Relaxed structures: YTiNO2

In YTiNO2, a fraction x of the Y atoms was replaced by Lu. Every composition used one cell of 10 atoms with 2 of these sites, and the atoms and the lattice relaxed.

YTiNO2 (I212121), relaxed in TM (VASP):
{"group": "I2_12_12_1", "cell": {"a": 5.488, "b": 5.495, "c": 7.658}, "sites": [["N", "4c", 0, 0.25, 0.4431], ["O", "4a", 0.1404, 0.5, 0.75], ["O", "4c", 0, 0.25, 0.0635], ["Ti", "4b", 0.25, 0.481, 0.5], ["Y", "4a", 0.2281, 0, 0.25]]}

YLuTi2N2O4 (C2), unstable to distortion according to a learned potential, relaxed in PBEsol (our DFT code):
{"group": "C2", "cell": {"a": 9.355, "b": 5.407, "c": 5.451, "beta": 125.63}, "sites": [["Lu", "2a", 0, 0.9695, 0], ["N", "4c", 0.1897, 0.7548, 0.436], ["O", "2a", 0, 0.3796, 0], ["O", "2b", 0, 0.1123, 0.5], ["O", "4c", 0.1819, 0.7569, 0.9342], ["Ti", "4c", 0.2487, 0.9959, 0.7295], ["Y", "2b", 0, 0.5234, 0.5]]}

YLuTi2N2O4 (C2), unstable to distortion according to a learned potential, relaxed in r2SCAN+D3(BJ)-ATM (our DFT code):
{"group": "C2", "cell": {"a": 9.384, "b": 5.416, "c": 5.462, "beta": 125.59}, "sites": [["Lu", "2b", 0, 0.03, 0.5], ["N", "4c", 0.1901, 0.2451, 0.4438], ["O", "2a", 0, 0.8887, 0], ["O", "2b", 0, 0.62, 0.5], ["O", "4c", 0.183, 0.2423, 0.9303], ["Ti", "4c", 0.2486, 0.0044, 0.2682], ["Y", "2a", 0, 0.4777, 0]]}

YLuTi2N2O4 (C2), unstable to distortion according to a learned potential, relaxed in TM (VASP):
{"group": "C2", "cell": {"a": 9.413, "b": 5.455, "c": 5.489, "beta": 125.66}, "sites": [["Lu", "2b", 0, 0.031, 0.5], ["N", "4c", 0.1897, 0.2456, 0.443], ["O", "2a", 0, 0.8884, 0], ["O", "2b", 0, 0.6188, 0.5], ["O", "4c", 0.1842, 0.2435, 0.9316], ["Ti", "4c", 0.249, 0.0029, 0.2681], ["Y", "2a", 0, 0.4778, 0]]}

LuTiNO2 (I212121), unstable to distortion according to a learned potential, relaxed in r2SCAN+D3(BJ)-ATM (our DFT code):
{"group": "I2_12_12_1", "cell": {"a": 5.373, "b": 5.451, "c": 7.626}, "sites": [["Lu", "4a", 0.2194, 0.5, 0.25], ["N", "4c", 0, 0.25, 0.0634], ["O", "4a", 0.1283, 0, 0.75], ["O", "4c", 0, 0.25, 0.4301], ["Ti", "4b", 0.25, 0.0198, 0]]}
